Relaxed structures: Sr2GeO2S2

In Sr2GeO2S2, every S atom was replaced by Se or Te. Each began in the structure of Sr2GeO2S2, and the atoms and the lattice relaxed within its symmetry.

Sr2GeO2Se2 (C2/m), unstable to distortion according to a learned potential, relaxed in PBEsol (VASP):
{"group": "C2/m", "cell": {"a": 11.577, "b": 3.853, "c": 7.135, "beta": 120.12}, "sites": [["Ge", "2a", 0, 0, 0], ["O", "4i", 0.1724, 0, 0.071], ["Se", "4i", 0.0487, 0.5, 0.2944], ["Sr", "4i", 0.1907, 0, 0.7348]]}

Sr2GeO2Te2 (C2/m), unstable to distortion according to a learned potential, relaxed in PBEsol (VASP):
{"group": "C2/m", "cell": {"a": 11.89, "b": 4.055, "c": 7.644, "beta": 120.96}, "sites": [["Ge", "2a", 0, 0, 0], ["O", "4i", 0.1721, 0, 0.0701], ["Sr", "4i", 0.1989, 0, 0.7615], ["Te", "4i", 0.0511, 0.5, 0.3016]]}

Sr2GeO2Se2 (C2/m), held on the lattice of Sr2GeO2S2, relaxed in r2SCAN (VASP):
{"group": "C2/m", "cell": {"a": 11.517, "b": 3.757, "c": 6.926, "beta": 120.21}, "sites": [["Ge", "2a", 0, 0, 0], ["O", "4i", 0.1718, 0, 0.0707], ["Se", "4i", 0.0507, 0.5, 0.2977], ["Sr", "4i", 0.1875, 0, 0.7272]]}

Sr2GeO2Se2 (C2/m), held on the lattice of Sr2GeO2S2, relaxed in PBEsol (VASP):
{"group": "C2/m", "cell": {"a": 11.455, "b": 3.724, "c": 6.855, "beta": 120.06}, "sites": [["Ge", "2a", 0, 0, 0], ["O", "4i", 0.1732, 0, 0.0717], ["Se", "4i", 0.0502, 0.5, 0.2994], ["Sr", "4i", 0.1875, 0, 0.7265]]}
